Computed properties of Cu2SnMoSe6 (R3)

Cu2SnMoSe6 was built from Cu2SnMoS6 (R3; itself made from LiAsO3 by substitution) by replacing S by Se.

Method
The geometry is from PBE (VASP, 500 eV cutoff) under symmetry constraints.

Computing times, on virtual CPUs of a shared server
Method | k-points | One run
PBE (VASP) | 6×6×6 | 2.5 min on 4 CPUs
r2SCAN (VASP) | 6×6×6 | 9.6 min on 8 CPUs
One run is the wall time to compute the 10-atom cell from scratch, at fixed geometry with those k-points, plus any analysis of its bands, orbitals and charges, which differs between methods.

The density of states is a broadened average over interpolated bands, and can be 20% or more from the value at the Fermi level itself.

Properties
Property | PBE
Formation energy (eV/atom) | −0.199
Volume per atom (Å³) | 22.95
Density of states at E_F (states/eV per atom) | 0.45

It has no band gap in PBE. The machine-learned potential PET-OMAD-S has no result, as it relaxes the crystal to another structure.

Structure
The crystal is trigonal (R3). Its primitive cell in JSON:
{"lattice_angstrom": [[3.3084, -1.9101, -6.0518], [-3.3084, -1.9101, -6.0518], [0.0, 3.8202, -6.0518]], "species": ["Se", "Se", "Se", "Se", "Se", "Se", "Cu", "Cu", "Mo", "Sn"], "fractional": [[0.7666, 0.4711, 0.0351], [0.0351, 0.7666, 0.4711], [0.5776, 0.9175, 0.2716], [0.2716, 0.5776, 0.9175], [0.9175, 0.2716, 0.5776], [0.4711, 0.0351, 0.7666], [0.8635, 0.8635, 0.8635], [0.0909, 0.0909, 0.0909], [0.6489, 0.6489, 0.6489], [0.3572, 0.3572, 0.3572]]}